Relaxed structures: CdS2

Films of CdS2 with (001) faces were cut to different thicknesses. Each has the bulk's composition, and bare surfaces. The in-plane lattice was held at the bulk's, and all atoms relaxed.

CdS2 (Pa-3), relaxed in PBE (CP2K):
{"group": "Pa-3", "cell": {"a": 6.425}, "sites": [["Cd", "4a", 0, 0, 0], ["S", "8c", 0.0941, 0.5941, 0.9059]]}

The (001) surface of CdS2 (Pa-3), 6.3 Å film, relaxed in PBEsol (Quantum ESPRESSO):
12
Lattice="6.2902 0 0 0 6.2902 0 0 0 17.3412" pbc="T T F"
S 5.704 0.662 6.38
S 3.731 3.807 6.38
Cd 6.057 3.098 7.353
Cd 3.379 6.243 7.353
S 2.493 2.531 7.489
S 0.652 5.676 7.489
S 5.638 2.531 9.852
S 3.797 5.676 9.852
Cd 2.911 3.098 9.989
Cd 0.234 6.243 9.989
S 2.559 0.662 10.961
S 0.586 3.807 10.961

The (001) surface of CdS2 (Pa-3), 6.3 Å film, relaxed in PBE (CP2K):
12
Lattice="6.4255 0 0 0 6.4255 0 0 0 17.3412" pbc="T T F"
S 5.839 0.662 6.337
S 3.799 3.875 6.337
Cd 6.185 3.162 7.304
Cd 3.453 6.375 7.304
S 2.562 2.601 7.471
S 0.65 5.814 7.471
S 5.775 2.601 9.87
S 3.863 5.814 9.87
Cd 2.972 3.162 10.037
Cd 0.241 6.375 10.037
S 2.626 0.662 11.004
S 0.587 3.875 11.004

The (001) surface of CdS2 (Pa-3), 9.4 Å film, relaxed in PBEsol (Quantum ESPRESSO):
18
Lattice="6.2902 0 0 0 6.2902 0 0 0 20.4841" pbc="T T F"
S 5.711 0.728 6.383
S 3.724 3.873 6.383
Cd 3.295 0.069 7.216
Cd 6.14 3.215 7.216
S 2.54 2.637 7.588
S 0.605 5.782 7.588
S 5.668 2.534 9.676
S 3.767 5.679 9.676
Cd 0 0 10.242
Cd 3.145 3.145 10.242
S 2.523 0.612 10.808
S 0.622 3.757 10.808
S 5.685 0.509 12.896
S 3.75 3.654 12.896
Cd 0.15 3.076 13.268
Cd 2.995 6.221 13.268
S 2.566 2.418 14.101
S 0.579 5.563 14.101

The (001) surface of CdS2 (Pa-3), 9.4 Å film, relaxed in PBE (CP2K):
18
Lattice="6.4255 0 0 0 6.4255 0 0 0 20.4841" pbc="T T F"
S 5.845 0.72 6.302
S 3.793 3.933 6.302
Cd 3.372 0.058 7.137
Cd 6.266 3.271 7.137
S 2.609 2.696 7.527
S 0.604 5.909 7.527
S 5.8 2.599 9.672
S 3.838 5.811 9.672
Cd 0 0 10.242
Cd 3.213 3.213 10.242
S 2.587 0.614 10.812
S 0.626 3.827 10.812
S 5.822 0.517 12.957
S 3.817 3.73 12.957
Cd 0.16 3.154 13.347
Cd 3.053 6.367 13.347
S 2.633 2.493 14.182
S 0.58 5.706 14.182

The (001) surface of CdS2 (Pa-3), 12.6 Å film, relaxed in PBEsol (Quantum ESPRESSO):
24
Lattice="6.2902 0 0 0 6.2902 0 0 0 23.6269" pbc="T T F"
S 5.711 0.688 6.381
S 3.724 3.833 6.381
Cd 3.327 0.018 7.262
Cd 6.108 3.163 7.262
S 2.516 2.585 7.549
S 0.629 5.73 7.549
S 5.652 2.495 9.714
S 3.783 5.641 9.714
Cd 3.048 3.084 10.131
Cd 0.098 6.229 10.131
S 2.57 0.565 10.891
S 0.575 3.71 10.891
S 5.715 0.565 12.736
S 3.72 3.71 12.736
Cd 6.193 3.084 13.496
Cd 3.243 6.229 13.496
S 2.507 2.495 13.913
S 0.638 5.641 13.913
S 5.661 2.585 16.077
S 3.774 5.73 16.077
Cd 0.182 0.018 16.365
Cd 2.963 3.163 16.365
S 2.566 0.688 17.245
S 0.579 3.833 17.245

The (001) surface of CdS2 (Pa-3), 12.6 Å film, relaxed in PBE (CP2K):
24
Lattice="6.4255 0 0 0 6.4255 0 0 0 23.6269" pbc="T T F"
S 5.844 0.683 6.264
S 3.794 3.896 6.264
Cd 3.398 0.008 7.14
Cd 6.24 3.221 7.14
S 2.589 2.649 7.457
S 0.624 5.861 7.457
S 5.787 2.566 9.665
S 3.851 5.779 9.665
Cd 3.125 3.158 10.103
Cd 0.088 6.37 10.103
S 2.63 0.574 10.849
S 0.583 3.787 10.849
S 5.842 0.574 12.778
S 3.796 3.787 12.778
Cd 6.338 3.158 13.524
Cd 3.3 6.37 13.524
S 2.575 2.566 13.962
S 0.638 5.779 13.962
S 5.802 2.649 16.17
S 3.837 5.861 16.17
Cd 0.185 0.008 16.486
Cd 3.027 3.221 16.486
S 2.631 0.683 17.363
S 0.581 3.896 17.363

The (001) surface of CdS2 (Pa-3), 15.7 Å film, relaxed in PBEsol (Quantum ESPRESSO):
30
Lattice="6.2902 0 0 0 6.2902 0 0 0 26.7698" pbc="T T F"
S 5.711 0.726 6.384
S 3.724 3.872 6.384
Cd 3.317 0.059 7.25
Cd 6.118 3.205 7.25
S 2.525 2.627 7.566
S 0.62 5.772 7.566
S 5.659 2.537 9.704
S 3.777 5.682 9.704
Cd 3.086 3.13 10.164
Cd 0.059 6.275 10.164
S 2.545 0.611 10.854
S 0.6 3.756 10.854
S 5.705 0.595 12.763
S 3.73 3.74 12.763
Cd 3.145 0 13.385
Cd 0 3.145 13.385
S 2.56 2.55 14.007
S 0.585 5.695 14.007
S 5.69 2.534 15.916
S 3.746 5.679 15.916
Cd 6.231 0.015 16.606
Cd 3.205 3.16 16.606
S 2.514 0.608 17.066
S 0.631 3.753 17.066
S 5.67 0.518 19.204
S 3.765 3.663 19.204
Cd 0.172 3.086 19.52
Cd 2.973 6.231 19.52
S 2.566 2.419 20.386
S 0.579 5.564 20.386

The (001) surface of CdS2 (Pa-3), 15.7 Å film, relaxed in PBE (CP2K):
30
Lattice="6.4255 0 0 0 6.4255 0 0 0 26.7698" pbc="T T F"
S 5.844 0.724 6.231
S 3.794 3.937 6.231
Cd 3.389 0.053 7.096
Cd 6.249 3.266 7.096
S 2.596 2.693 7.435
S 0.617 5.906 7.435
S 5.791 2.607 9.622
S 3.847 5.82 9.622
Cd 3.156 3.205 10.098
Cd 0.057 6.418 10.098
S 2.61 0.618 10.784
S 0.603 3.831 10.784
S 5.835 0.6 12.762
S 3.803 3.813 12.762
Cd 3.213 0 13.385
Cd 0 3.213 13.385
S 2.622 2.613 14.008
S 0.591 5.825 14.008
S 5.823 2.595 15.986
S 3.816 5.808 15.986
Cd 6.368 0.007 16.672
Cd 3.27 3.22 16.672
S 2.579 0.606 17.148
S 0.634 3.818 17.148
S 5.809 0.52 19.334
S 3.83 3.732 19.334
Cd 0.177 3.16 19.674
Cd 3.036 6.372 19.674
S 2.632 2.489 20.538
S 0.581 5.702 20.538
